Computed properties of RuPd3Ir2Si3 (Imm2)

RuPd3Ir2Si3 was derived from RuPd3Ni2Si3 (Amm2; itself made from PdNiSi by substitution) by replacing Ni by Ir, then rearranging the Ir and Ru atoms into a pattern of space group Imm2.

How was it computed?
r2SCAN: meta-GGA DFT (our DFT code), gave the structure
HSE06: hybrid DFT (our DFT code), at the r2SCAN geometry
PBEsol: plane-wave DFT (our DFT code), relaxed for itself

Computing times, on virtual CPUs of a shared AMD EPYC server
Method | k-points | One run
r2SCAN (our DFT code) | 5×5×5 | 2.5 min on 1 CPU
r2SCAN (VASP) | 5×5×5 | not given
PBEsol (our DFT code) | 5×5×5 | 84 s on 1 CPU
TM (VASP) | 5×5×5 | not given
HSE06 (our DFT code) | 5×5×5 | 2 min on 8 CPUs
HSE12s+SOC (our DFT code) | 5×5×5 | 10 min on 16 CPUs
One run is the wall time to compute the 18-atom cell from scratch, at fixed geometry with those k-points, plus any analysis of its bands, orbitals and charges, which differs between methods.

HSE06 tends to make a metal's bands too wide and its moments too large, so a GGA is often nearer to measurement. The density of states is a broadened average over interpolated bands, and can be 20% or more from the value at the Fermi level itself. The k-mesh alone can make changes of about 3% in the density of states, so its trend here is hardly resolved.

Where are the atoms?
data_RuPd3Ir2Si3
_symmetry_space_group_name_H-M 'Imm2'
_symmetry_Int_Tables_number 44
_cell_length_a 7.451
_cell_length_b 10.785
_cell_length_c 6.31
_cell_angle_alpha 90
_cell_angle_beta 90
_cell_angle_gamma 90
loop_
_atom_site_label
_atom_site_fract_x
_atom_site_fract_y
_atom_site_fract_z
Si1 0 0.3315 0.4992
Si2 0 0.1657 0.0007
Si3 0.253 0 0.5046
Ir1 0 0.368 0.8677
Ru1 0 0.1265 0.3696
Ir2 0 0.5 0.267
Ir3 0 0 0.7652
Pd1 0.2479 0.293 0.1816
Pd2 0.2467 0 0.1062

What does the calculation predict?
Formation energy (eV/atom): r2SCAN gives −0.507, PBEsol gives −0.530
Volume per atom (Å³): r2SCAN gives 14.08, PBEsol gives 13.87
Density of states within 0.4 eV of E_F (states/eV per atom): r2SCAN gives 0.62, HSE06 gives 0.44, PBEsol gives 0.68

It has no band gap in r2SCAN, and the states at the Fermi level are mainly Ir d, Pd d and Ru d. It has none in HSE06 or HSE12s+SOC either.

What is known of its stability?
At 0 K, the machine-learned potential PET-OMat-S finds a vibration that is very soft or unstable.